Crystal record: Sr3BiO6 (R-3)

The starting structure is a calculated one from the Alexandria database (agm002299848).

Method
The geometry is from r2SCAN (our DFT code, 500 eV cutoff) under symmetry constraints. Values from PBEsol (our DFT code), the machine-learned potential MACE-MPA-0 and the hybrid HSE06 (our DFT code) follow a separate relaxation.

Computing times, on virtual CPUs of a shared AMD EPYC server
Method | k-points | One run
r2SCAN (our DFT code) | 6×6×6 | 59 s on 1 CPU
r2SCAN (VASP) | 6×6×6 | not given
PBEsol (our DFT code) | 6×6×6 | 31 s on 1 CPU
r2SCAN (our DFT code, second run) | 6×6×6 | 36 s on 1 CPU
HSE06 (our DFT code) | 6×6×6 | 80 s on 4 CPUs
MACE-MPA-0 | n/a | under 1 s on 1 CPU
One run is the wall time to compute the 10-atom cell from scratch, at fixed geometry with those k-points, plus any analysis of its bands, orbitals and charges, which differs between methods.

HSE06 tends to make a metal's bands too wide and its moments too large, so a GGA is often nearer to measurement. The density of states is a broadened average over interpolated bands, and can be 20% or more from the value at the Fermi level itself.

Structure
The crystal is trigonal, R-3 (No. 148, hexagonal axes), with a = 6.207 Å, c = 14.777 Å. Its sites are O 18f (0.0437, 0.4180, 0.2511); Sr 3a (0, 0, 0), 6c (0, 0, 0.2702); Bi 3b (0, 0, 1/2).

Properties
Method | Formation energy (eV/atom) | Bulk modulus (GPa) | Density of states within 0.4 eV of E_F (states/eV per atom) | Shear modulus (GPa)
r2SCAN | −2.155 | n/a | 1.11 | n/a
PBEsol | −2.046 | 80 | 1.07 | 35
MACE-MPA-0 | −2.184 | 68 | n/a | 35
HSE06 | −1.881 | 81 | 0.84 | 33

Stability
At 0 K, PBEsol finds no imaginary vibration at the zone centre.